Relaxed structures: NaGaSeTe

In NaGaSeTe, every Na atom was replaced by Ag, Au or Tl. Each began in the structure of NaGaSeTe, and the atoms and the lattice relaxed within its symmetry.

NaGaSeTe (P4mm), unstable to distortion according to a learned potential, relaxed in r2SCAN (VASP):
{"group": "P4mm", "cell": {"a": 3.456, "c": 8.244}, "sites": [["Ga", "1a", 0, 0, 0.5737], ["Na", "1a", 0, 0, 0.966], ["Se", "1b", 0.5, 0.5, 0.7176], ["Te", "1b", 0.5, 0.5, 0.2427]]}

NaGaSeTe (P4mm), unstable to distortion according to a learned potential, relaxed in LDA (SIESTA):
{"group": "P4mm", "cell": {"a": 3.403, "c": 7.988}, "sites": [["Ga", "1a", 0, 0, 0.5571], ["Na", "1a", 0, 0, 0.9649], ["Se", "1b", 0.5, 0.5, 0.7261], ["Te", "1b", 0.5, 0.5, 0.2519]]}

AgGaSeTe (P4mm), unstable to distortion according to a learned potential, relaxed in r2SCAN (VASP):
{"group": "P4mm", "cell": {"a": 3.452, "c": 7.961}, "sites": [["Ag", "1a", 0, 0, 0.9908], ["Ga", "1a", 0, 0, 0.5783], ["Se", "1b", 0.5, 0.5, 0.7138], ["Te", "1b", 0.5, 0.5, 0.2171]]}

AgGaSeTe (P4mm), unstable to distortion according to a learned potential, relaxed in LDA (SIESTA):
{"group": "P4mm", "cell": {"a": 3.368, "c": 7.55}, "sites": [["Ag", "1a", 0, 0, 0.9767], ["Ga", "1a", 0, 0, 0.551], ["Se", "1b", 0.5, 0.5, 0.7374], ["Te", "1b", 0.5, 0.5, 0.235]]}

AuGaSeTe (P4mm), unstable to distortion according to a learned potential, relaxed in PBEsol (GPAW):
{"group": "P4mm", "cell": {"a": 3.648, "c": 7.481}, "sites": [["Au", "1a", 0, 0, 0.0402], ["Ga", "1a", 0, 0, 0.7029], ["Se", "1b", 0.5, 0.5, 0.5867], ["Te", "1b", 0.5, 0.5, 0.1703]]}

TlGaSeTe (P4mm), unstable to distortion according to a learned potential, relaxed in r2SCAN (VASP):
{"group": "P4mm", "cell": {"a": 3.493, "c": 9.092}, "sites": [["Ga", "1a", 0, 0, 0.5762], ["Se", "1b", 0.5, 0.5, 0.6842], ["Te", "1b", 0.5, 0.5, 0.2547], ["Tl", "1a", 0, 0, 0.9849]]}

TlGaSeTe (P4mm), unstable to distortion according to a learned potential, relaxed in LDA (SIESTA):
{"group": "P4mm", "cell": {"a": 3.418, "c": 8.625}, "sites": [["Ga", "1a", 0, 0, 0.5562], ["Se", "1b", 0.5, 0.5, 0.699], ["Te", "1b", 0.5, 0.5, 0.2707], ["Tl", "1a", 0, 0, 0.9741]]}

AgGaSeTe (P4mm), held on the lattice of NaGaSeTe, relaxed in r2SCAN (VASP):
{"group": "P4mm", "cell": {"a": 3.456, "c": 8.244}, "sites": [["Ag", "1a", 0, 0, 0.9938], ["Ga", "1a", 0, 0, 0.5849], ["Se", "1b", 0.5, 0.5, 0.7109], ["Te", "1b", 0.5, 0.5, 0.2104]]}

AgGaSeTe (P4mm), held on the lattice of NaGaSeTe, relaxed in PBEsol (GPAW):
{"group": "P4mm", "cell": {"a": 3.4, "c": 8.079}, "sites": [["Ag", "1a", 0, 0, 0.9858], ["Ga", "1a", 0, 0, 0.5691], ["Se", "1b", 0.5, 0.5, 0.7252], ["Te", "1b", 0.5, 0.5, 0.2199]]}

AgGaSeTe (P4mm), held on the lattice of NaGaSeTe, relaxed in LDA (SIESTA):
{"group": "P4mm", "cell": {"a": 3.403, "c": 7.989}, "sites": [["Ag", "1a", 0, 0, 0.9748], ["Ga", "1a", 0, 0, 0.5644], ["Se", "1b", 0.5, 0.5, 0.7379], ["Te", "1b", 0.5, 0.5, 0.2229]]}
